Relaxed structures: Ba2TiMnO6

One point defect at a time was put into Ba2TiMnO6: O vacancy; Ba vacancy. The perfect cell has 30 atoms. Its lattice was held, and the atoms relaxed.

A neutral O vacancy in Ba2TiMnO6 (Fm-3m), 30-atom cell, spin-polarized, not the ground state, relaxed in PBEsol (VASP):
{"group": "Fmm2", "cell": {"a": 7.835, "b": 23.506, "c": 7.835}, "sites": [["Ba", "8b", 0.25, 0.25, 0.25], ["Ba", "16e", 0.2467, 0.0866, 0.2491], ["Mn", "4a", 0, 0, 0.0057], ["Mn", "8c", 0, 0.1672, 0.5025], ["O", "4a", 0, 0, 0.2549], ["O", "8c", 0, 0.0808, 0.9879], ["O", "8c", 0, 0.0818, 0.5135], ["O", "8c", 0, 0.1647, 0.2529], ["O", "8c", 0, 0.1673, 0.7476], ["O", "8c", 0, 0.2487, 0.4997], ["O", "8d", 0.2486, 0, 0.0028], ["O", "16e", 0.2474, 0.1666, 0.5004], ["Ti", "4a", 0, 0, 0.4787], ["Ti", "8c", 0, 0.168, 0.9978]]}

A neutral Ba vacancy in Ba2TiMnO6 (Fm-3m), 30-atom cell, spin-polarized, not the ground state, relaxed in PBEsol (VASP):
{"group": "I-4m2", "cell": {"a": 5.541, "c": 23.506}, "sites": [["Ba", "2b", 0, 0, 0.5], ["Ba", "4e", 0, 0, 0.1633], ["Ba", "4e", 0, 0, 0.3336], ["Mn", "2c", 0, 0.5, 0.25], ["Mn", "4f", 0, 0.5, 0.5831], ["O", "4f", 0, 0.5, 0.1724], ["O", "4f", 0, 0.5, 0.5023], ["O", "4f", 0, 0.5, 0.6649], ["O", "8h", 0.2473, 0.2527, 0.25], ["O", "16j", 0.2415, 0.2512, 0.5842], ["Ti", "2d", 0, 0.5, 0.75], ["Ti", "4f", 0, 0.5, 0.0745]]}
